Ta2MoGa (P4/mmm)

Ta2MoGa was built from Ta2MoZn (P4/mmm) by replacing Zn by Ga.

r2SCAN: meta-GGA DFT, gave the structure
HSE06: hybrid DFT, relaxed for itself

Computing times, on virtual CPUs of a shared Intel Xeon server
Method | k-points | One run
r2SCAN | 12×12×7 | 70 s on 1 CPU
r2SCAN+SOC | 12×12×7 | 2 min on 1 CPU
HSEsol | 10×10×6 | 57 s on 4 CPUs
HSE06 | 10×10×6 | 59 s on 4 CPUs
PBEsol+DMFT (w2dynamics) | 16×16×10 | not given
One run is the wall time to compute the 4-atom cell from scratch, at fixed geometry with those k-points, plus any analysis of its bands, orbitals and charges, which differs between methods. DMFT's k-points and times are for primitive cells, which can have fewer atoms, and one run covers its bands and all the iterations of its loop.

The plasma energy is the unscreened one, from the bands' slopes on the Fermi surface, which was sampled on a fine grid of its own, and not on the k-mesh. It is not the plasmon's energy, which is shifted by transitions between bands. Among metals that have been measured, Drude fits to optical data mostly come within 10% of such values for simple and noble metals. They are up to about 40% lower for transition metals and their compounds, and lower still for strongly correlated ones. The mean over directions is a root mean square. Spin-orbit coupling can matter with Ta: in tests on metals with 5d elements, it lowered the plasma energy by 5% typically and 17% at most. The resistivity is only the part that phonons cause in a perfect, ordered crystal, by the Boltzmann equation with harmonic phonons and no thermal expansion. In tests, half of 74 compounds measured 1.1 to 2 times r2SCAN's value, or 1.2 to 2.1 times PBEsol's, in part from their defects. A quarter measured more, carbides often several times as much, and a few about a third less than was computed. Spin-orbit coupling is left out, and can matter with Ta: in tests with Ta, W, Re, Ir and Pt, leaving it out put the resistivity 4 to 36% low. The mean over directions is the inverse of the mean conductivity, and is near a polycrystal's value. HSE06 tends to make a metal's bands too wide and its moments too large, so a GGA is often nearer to measurement.

Property | Method and value
Formation energy (eV/atom) | r2SCAN gives −0.202, HSE06 gives −0.244
Volume per atom (Å³) | r2SCAN gives 16.52, HSE06 gives 16.53
Resistivity from phonons at 300 K (mean over directions), in μΩ cm | r2SCAN gives 27.8
Drude plasma energy (mean over directions), in eV | r2SCAN gives 4.37

It has no band gap in r2SCAN, and the states at the Fermi level are mainly Ta d. It has none in HSEsol or HSE06 either. Dynamical mean-field theory (PBEsol+DMFT in w2dynamics; U = 3.2 eV and J = 0.53 eV on Mo d) describes the paramagnet at 600 K. Such results depend on U and J. The paramagnet is a Fermi liquid. It has a mass enhancement of 1.0 and no large unscreened d moment.

At 0 K, r2SCAN finds no imaginary vibration in a supercell of 128 atoms.

data_Ta2MoGa
_symmetry_space_group_name_H-M 'P4/mmm'
_symmetry_Int_Tables_number 123
_cell_length_a 3.34
_cell_length_b 3.34
_cell_length_c 5.923
_cell_angle_alpha 90
_cell_angle_beta 90
_cell_angle_gamma 90
loop_
_atom_site_label
_atom_site_fract_x
_atom_site_fract_y
_atom_site_fract_z
Ga1 0.5 0.5 0.5
Mo1 0.5 0.5 0
Ta1 0 0 0.2489